Relaxed structures: In6Al2P5As3

In In6Al2P5As3, one P atom in 10 (site 3 of 5) was replaced by N or Sn. All runs used one cell of 32 atoms, in which the atoms and the lattice relaxed.

N substituting for P (site 3 of 5) in In6Al2P5As3 (P1), 1 in 10, relaxed in r2SCAN:
32
Lattice="6.8123 2.0539 -0.009 0.0019 8.209 -0.0002 4.3158 -2.0516 14.0066" pbc="T T T"
In 0.048 4.318 0.092
In 0.078 7.989 0.073
P 0.537 2.051 1.261
N 0.561 6.153 1.27
In 2.727 6.162 1.707
In 2.996 2.053 1.785
P 3.596 4.158 3.042
P 3.676 8.157 2.994
In 6.246 8.19 3.186
In 6.112 4.136 3.468
P 6.778 2.007 4.693
P 6.767 6.218 4.752
In 2.463 0.001 5.223
In 2.431 4.1 5.276
As 3.1 2.038 6.695
As 3.069 6.169 6.713
In 5.7 2.01 7.023
In 5.662 6.2 7.062
As 6.357 4.098 8.475
As 6.346 0.009 8.593
Al 8.788 4.102 8.844
Al 8.791 8.215 8.875
P 9.421 2.064 9.98
P 9.426 6.148 9.95
Al 4.942 4.092 10.511
Al 4.91 0.016 10.619
P 5.447 6.119 11.714
P 5.485 2.095 11.76
In 8.047 2.06 12.136
In 7.974 6.147 12.062
As 8.641 -0.044 13.547
As 8.583 4.146 13.586

N substituting for P (site 3 of 5) in In6Al2P5As3 (P1), 1 in 10, relaxed in PBEsol:
32
Lattice="6.7893 2.0485 -0.0114 0.0025 8.1858 -0.0002 4.2961 -2.0454 13.9402" pbc="T T T"
In 0.051 4.309 0.095
In 0.08 7.963 0.076
P 0.53 2.045 1.253
N 0.559 6.136 1.266
In 2.716 6.144 1.699
In 2.98 2.047 1.778
P 3.583 4.147 3.023
P 3.666 8.133 2.975
In 6.224 8.168 3.168
In 6.089 4.126 3.449
P 6.753 2.001 4.663
P 6.743 6.204 4.725
In 2.451 0.002 5.19
In 2.42 4.087 5.247
As 3.091 2.03 6.658
As 3.056 6.152 6.674
In 5.683 2.001 6.983
In 5.64 6.186 7.024
As 6.329 4.087 8.426
As 6.318 0.009 8.554
Al 8.754 4.091 8.802
Al 8.76 8.193 8.836
P 9.385 2.061 9.932
P 9.391 6.131 9.903
Al 4.923 4.079 10.463
Al 4.888 0.019 10.581
P 5.469 2.091 11.713
P 5.424 6.102 11.664
In 7.941 6.13 12
In 8.02 2.054 12.079
As 8.607 -0.046 13.483
As 8.552 4.137 13.522

Sn substituting for P (site 3 of 5) in In6Al2P5As3 (P1), 1 in 10, spin-polarized, relaxed in r2SCAN:
32
Lattice="6.9205 2.0631 0.0116 -0.0058 8.2717 -0.0013 4.431 -2.0734 14.41" pbc="T T T"
P 0.595 2.067 1.317
Sn 0.57 6.211 1.358
In 3.108 2.05 1.834
In 3.258 6.19 1.895
P 3.796 4.088 3.224
P 3.744 8.287 3.258
In 6.305 4.108 3.626
In 6.244 8.289 3.799
P 6.916 6.159 5.033
P 6.917 2.102 5.086
In 2.505 -0.004 5.489
In 2.516 4.127 5.451
As 3.157 2.074 6.948
As 3.169 6.188 6.929
In 5.767 2.098 7.349
In 5.785 6.16 7.311
As 6.477 -0.014 8.732
As 6.468 4.139 8.831
Al 8.929 4.134 9.13
Al 8.921 8.258 9.104
P 9.56 2.053 10.234
P 9.549 6.204 10.263
Al 5.003 -0.016 10.711
Al 4.974 4.147 10.796
P 5.545 2.036 11.859
P 5.562 6.233 11.902
In 8.072 2.074 12.362
In 8.106 6.2 12.423
As 8.706 0.034 13.872
As 8.753 4.104 13.875
In 4.387 -1.971 14.17
In 4.439 1.966 14.154

Sn substituting for P (site 3 of 5) in In6Al2P5As3 (P1), 1 in 10, spin-polarized, relaxed in PBEsol:
32
Lattice="6.8969 2.057 0.0104 -0.0043 8.2426 -0.0011 4.4128 -2.065 14.3411" pbc="T T T"
P 0.595 2.059 1.312
Sn 0.564 6.186 1.35
In 3.096 2.044 1.827
In 3.24 6.171 1.888
P 3.783 4.076 3.205
P 3.735 8.26 3.241
In 6.282 4.095 3.602
In 6.22 8.264 3.783
P 6.893 6.139 5.001
P 6.894 2.1 5.057
In 2.505 4.114 5.418
In 2.496 -0.003 5.458
As 3.148 2.068 6.909
As 3.163 6.166 6.89
In 5.748 2.096 7.311
In 5.769 6.135 7.27
As 6.45 -0.014 8.682
As 6.444 4.126 8.794
Al 8.9 4.122 9.09
Al 8.89 8.231 9.062
P 9.522 2.046 10.188
P 9.511 6.185 10.218
Al 4.981 -0.017 10.66
Al 4.951 4.135 10.756
P 5.525 2.028 11.802
P 5.549 6.213 11.851
In 8.037 2.069 12.3
In 8.079 6.178 12.368
As 8.677 0.038 13.807
As 8.722 4.087 13.814
In 4.372 -1.96 14.105
In 4.422 1.954 14.085
